Relaxed structures: IrNi3

In IrNi3, every Ni atom was replaced by Co, Cu or Ru. Each began in the structure of IrNi3, and the atoms and the lattice relaxed within its symmetry.

IrNi3 (C2/m), spin-polarized, relaxed in PBEsol (VASP):
{"group": "C2/m", "cell": {"a": 8.349, "b": 2.572, "c": 4.34, "beta": 100.7}, "sites": [["Ir", "2d", 0, 0.5, 0.5], ["Ni", "2a", 0, 0, 0], ["Ni", "4i", 0.2495, 0.5, 0.2474]]}

IrNi3 (C2/m), spin-polarized, relaxed in vdW-DF-C09 (SIESTA):
{"group": "C2/m", "cell": {"a": 8.354, "b": 2.579, "c": 4.331, "beta": 101.17}, "sites": [["Ir", "2d", 0, 0.5, 0.5], ["Ni", "2a", 0, 0, 0], ["Ni", "4i", 0.2483, 0.5, 0.2461]]}

IrCo3 (C2/m), spin-polarized, relaxed in r2SCAN (VASP):
{"group": "C2/m", "cell": {"a": 8.477, "b": 2.627, "c": 4.403, "beta": 100.95}, "sites": [["Co", "2a", 0, 0, 0], ["Co", "4i", 0.2482, 0.5, 0.2406], ["Ir", "2d", 0, 0.5, 0.5]]}

IrCo3 (C2/m), spin-polarized, relaxed in PBEsol (VASP):
{"group": "C2/m", "cell": {"a": 8.342, "b": 2.564, "c": 4.345, "beta": 100.97}, "sites": [["Co", "2a", 0, 0, 0], ["Co", "4i", 0.2479, 0.5, 0.2393], ["Ir", "2d", 0, 0.5, 0.5]]}

IrCo3 (C2/m), spin-polarized, relaxed in vdW-DF-C09 (SIESTA):
{"group": "C2/m", "cell": {"a": 8.332, "b": 2.568, "c": 4.34, "beta": 101.07}, "sites": [["Co", "2a", 0, 0, 0], ["Co", "4i", 0.2477, 0.5, 0.2403], ["Ir", "2d", 0, 0.5, 0.5]]}

IrCu3 (C2/m), relaxed in r2SCAN (VASP):
{"group": "C2/m", "cell": {"a": 8.658, "b": 2.619, "c": 4.46, "beta": 101.71}, "sites": [["Cu", "2a", 0, 0, 0], ["Cu", "4i", 0.2486, 0.5, 0.2461], ["Ir", "2d", 0, 0.5, 0.5]]}

IrCu3 (C2/m), relaxed in vdW-DF-C09 (SIESTA):
{"group": "C2/m", "cell": {"a": 8.642, "b": 2.613, "c": 4.432, "beta": 102.39}, "sites": [["Cu", "2a", 0, 0, 0], ["Cu", "4i", 0.247, 0.5, 0.2451], ["Ir", "2d", 0, 0.5, 0.5]]}

IrRu3 (C2/m), relaxed in r2SCAN (VASP):
{"group": "C2/m", "cell": {"a": 8.924, "b": 2.689, "c": 4.661, "beta": 100.0}, "sites": [["Ir", "2d", 0, 0.5, 0.5], ["Ru", "2a", 0, 0, 0], ["Ru", "4i", 0.2494, 0.5, 0.2464]]}

IrRu3 (C2/m), relaxed in PBEsol (VASP):
{"group": "C2/m", "cell": {"a": 8.873, "b": 2.674, "c": 4.634, "beta": 100.0}, "sites": [["Ir", "2d", 0, 0.5, 0.5], ["Ru", "2a", 0, 0, 0], ["Ru", "4i", 0.2494, 0.5, 0.2466]]}

IrRu3 (C2/m), relaxed in vdW-DF-C09 (SIESTA):
{"group": "C2/m", "cell": {"a": 8.904, "b": 2.684, "c": 4.647, "beta": 100.04}, "sites": [["Ir", "2d", 0, 0.5, 0.5], ["Ru", "2a", 0, 0, 0], ["Ru", "4i", 0.2495, 0.5, 0.2469]]}

IrCu3 (C2/m), held on the lattice of IrNi3, relaxed in r2SCAN (VASP):
{"group": "C2/m", "cell": {"a": 8.439, "b": 2.582, "c": 4.366, "beta": 100.64}, "sites": [["Cu", "2a", 0, 0, 0], ["Cu", "4i", 0.2484, 0.5, 0.2438], ["Ir", "2d", 0, 0.5, 0.5]]}

IrCu3 (C2/m), held on the lattice of IrNi3, relaxed in PBEsol (VASP):
{"group": "C2/m", "cell": {"a": 8.349, "b": 2.572, "c": 4.34, "beta": 100.7}, "sites": [["Cu", "2a", 0, 0, 0], ["Cu", "4i", 0.2483, 0.5, 0.2437], ["Ir", "2d", 0, 0.5, 0.5]]}

IrCu3 (C2/m), held on the lattice of IrNi3, relaxed in vdW-DF-C09 (SIESTA):
{"group": "C2/m", "cell": {"a": 8.354, "b": 2.579, "c": 4.33, "beta": 101.17}, "sites": [["Cu", "2a", 0, 0, 0], ["Cu", "4i", 0.2473, 0.5, 0.2429], ["Ir", "2d", 0, 0.5, 0.5]]}
